Relaxed structures: PtAsF

Sheets with different numbers of (0001) layers were taken from layered PtAsF, stacked as in the bulk. Each sheet stands free in vacuum, and its atoms and in-plane lattice relaxed.

A sheet of PtAsF (P3m1), 1 layer, relaxed in rev-vdW-DF2 (VASP):
3
Lattice="3.4385 0 0 -1.7192 2.9778 0 0 0 15.729" pbc="T T F"
F 0 0 6.594
Pt 0 1.985 7.807
As 1.719 0.993 9.171

A sheet of PtAsF (P3m1), 2 layers, relaxed in rev-vdW-DF2 (VASP):
6
Lattice="3.4582 0 0 -1.7291 2.9949 0 0 0 20.5984" pbc="T T F"
F 0 0 6.543
Pt 0 1.997 7.744
As 1.729 0.998 9.094
F 0 0 11.532
Pt 0 1.997 12.741
As 1.729 0.998 14.1

A sheet of PtAsF (P3m1), 5 layers, relaxed in rev-vdW-DF2 (VASP):
15
Lattice="3.4577 0 0 -1.7289 2.9945 0 0 0 35.2064" pbc="T T F"
F 0 0 6.564
Pt 0 1.996 7.775
As 1.729 0.998 9.12
F 0 0 11.368
Pt 0 1.996 12.651
As 1.729 0.998 14.02
F 0 0 16.256
Pt 0 1.996 17.559
As 1.729 0.998 18.934
F 0 0 21.163
Pt 0 1.996 22.47
As 1.729 0.998 23.845
F 0 0 26.089
Pt 0 1.996 27.38
As 1.729 0.998 28.75
